Tetragonal WCr4 from first principles

The starting structure is a calculated one from the Alexandria database (agm003193503).

How was it computed?
We optimised the atoms and lattice with plane-wave r2SCAN in our DFT code, keeping the symmetry. We then ran the hybrid HSE06 (our DFT code) on the result. For comparison we relaxed it with PBEsol (our DFT code) and the machine-learned potential MACE-MPA-0.

Computing times, on virtual CPUs of a shared AMD EPYC server
Method | k-points | One run
r2SCAN (our DFT code) | 13×13×13 | 74 s on 1 CPU
r2SCAN (VASP) | 13×13×13 | not given
PBEsol (our DFT code) | 13×13×13 | 46 s on 1 CPU
r2SCAN-L (VASP) | 13×13×13 | not given
r2SCAN (our DFT code, second run) | 13×13×13 | 55 s on 1 CPU
OFR2 (VASP) | 13×13×13 | not given
HSE06 (our DFT code) | 12×12×12 | 38 s on 12 CPUs
MACE-MPA-0 | n/a | under 1 s on 1 CPU
PBEsol+DMFT (w2dynamics) | 12×12×12 | not given
One run is the wall time to compute the 5-atom cell from scratch, at fixed geometry with those k-points, plus any analysis of its bands, orbitals and charges, which differs between methods. DMFT's k-points and times are for primitive cells, which can have fewer atoms, and one run covers its bands and all the iterations of its loop.

The properties listed below are for a state with no moment on Cr. HSE06 tends to make a metal's bands too wide and its moments too large, so a GGA is often nearer to measurement. The density of states is a broadened average over interpolated bands, and can be 20% or more from the value at the Fermi level itself. A review of the runs doubts the formation energy from r2SCAN (our DFT code), r2SCAN (our DFT code, second run) and HSE06 (our DFT code), as the reference from which the result counts may be unsound.

Where are the atoms?
The crystal is tetragonal (I4/m). Its primitive cell in extended XYZ format, in Å:
5
Lattice="-3.2535 3.2535 1.458 3.2535 -3.2535 1.458 3.2535 3.2535 -1.458" pbc="T T T"
Cr 2.602 1.257 0
Cr 0.652 1.996 1.458
Cr 1.257 3.905 0
Cr 1.996 -0.652 1.458
W 0 0 0

What does the calculation predict?
Property | r2SCAN | HSE06 | PBEsol | MACE-MPA-0
Formation energy (eV/atom) | 0.267 | n/a | 0.063 | 0.073
Volume per atom (Å³) | 12.35 | n/a | 12.16 | 12.82
Bulk modulus (GPa) | n/a | n/a | 285 | 259
Density of states at E_F (states/eV per atom) | 0.60 | 0.42 | 0.69 | n/a
Shear modulus (GPa) | n/a | n/a | 126 | 107
Debye temperature from elasticity (K) | n/a | n/a | 496 | 462
Highest phonon at Γ (cm⁻¹) | n/a | n/a | 334 | 314

It has no band gap in r2SCAN, and the states at the Fermi level are mainly Cr d. It has none in HSE06 either. Dynamical mean-field theory (PBEsol+DMFT in w2dynamics; U = 4.5 eV and J = 0.7 eV on Cr d) describes the paramagnet at 600 K. Such results depend on U and J. The paramagnet is a Fermi liquid. It has a mass enhancement of 1.2 and no large unscreened d moment.

What is known of its stability?
At 0 K, PBEsol finds no imaginary vibration at the zone centre. In r2SCAN it is unstable against its elements.